Crystal record: Nb5Mo (Cmmm)

This crystal was built from V5Mo (Cmmm) by replacing V by Nb.

How was it computed?
The geometry is from r2SCAN (our DFT code, 500 eV cutoff) under symmetry constraints. Values from the hybrid HSE06 (our DFT code), PBEsol (our DFT code) and the machine-learned potential PET-OMat-S follow a separate relaxation.

Computing times, on virtual CPUs of a shared AMD EPYC server
Method | k-points | One run
r2SCAN (our DFT code) | 9×9×12 | 1.8 min on 1 CPU
r2SCAN (GPAW) | 9×9×12 | not given
PBEsol (our DFT code) | 9×9×12 | 64 s on 1 CPU
r2SCAN+rVV10 (our DFT code) | 9×9×12 | 57 s on 1 CPU
OFR2 (VASP) | 9×9×12 | not given
HSE06 (our DFT code) | 7×7×10 | 61 s on 6 CPUs
PET-OMat-S | n/a | under 1 s on 1 CPU
One run is the wall time to compute the 6-atom cell from scratch, at fixed geometry with those k-points, plus any analysis of its bands, orbitals and charges, which differs between methods.

HSE06 tends to make a metal's bands too wide and its moments too large, so a GGA is often nearer to measurement. The density of states is a broadened average over interpolated bands, and can be 20% or more from the value at the Fermi level itself.

Where are the atoms?
data_Nb5Mo
_symmetry_space_group_name_H-M 'Cmmm'
_symmetry_Int_Tables_number 65
_cell_length_a 4.615
_cell_length_b 13.95
_cell_length_c 3.271
_cell_angle_alpha 90
_cell_angle_beta 90
_cell_angle_gamma 90
loop_
_atom_site_label
_atom_site_fract_x
_atom_site_fract_y
_atom_site_fract_z
Nb1 0 0 0
Nb2 0 0.3386 0
Nb3 0 0.1677 0.5
Mo1 0 0.5 0.5

What does the calculation predict?
Formation energy (eV/atom): r2SCAN gives −0.042, HSE06 gives −0.044, PBEsol gives −0.042, PET-OMat-S gives −0.027
Volume per atom (Å³): r2SCAN gives 17.55, HSE06 gives 17.39, PBEsol gives 17.08, PET-OMat-S gives 17.82
Bulk modulus (GPa): HSE06 gives 191, PBEsol gives 196, PET-OMat-S gives 181
Density of states at E_F (states/eV per atom): r2SCAN gives 1.22, HSE06 gives 0.85, PBEsol gives 1.24
Highest phonon at Γ (cm⁻¹): r2SCAN gives 234, HSE06 gives 245, PBEsol gives 237, PET-OMat-S gives 235

It has no band gap in r2SCAN, and the states at the Fermi level are mainly Nb d. It has none in HSE06 either.

What is known of its stability?
At 0 K, r2SCAN finds no imaginary vibration at the zone centre.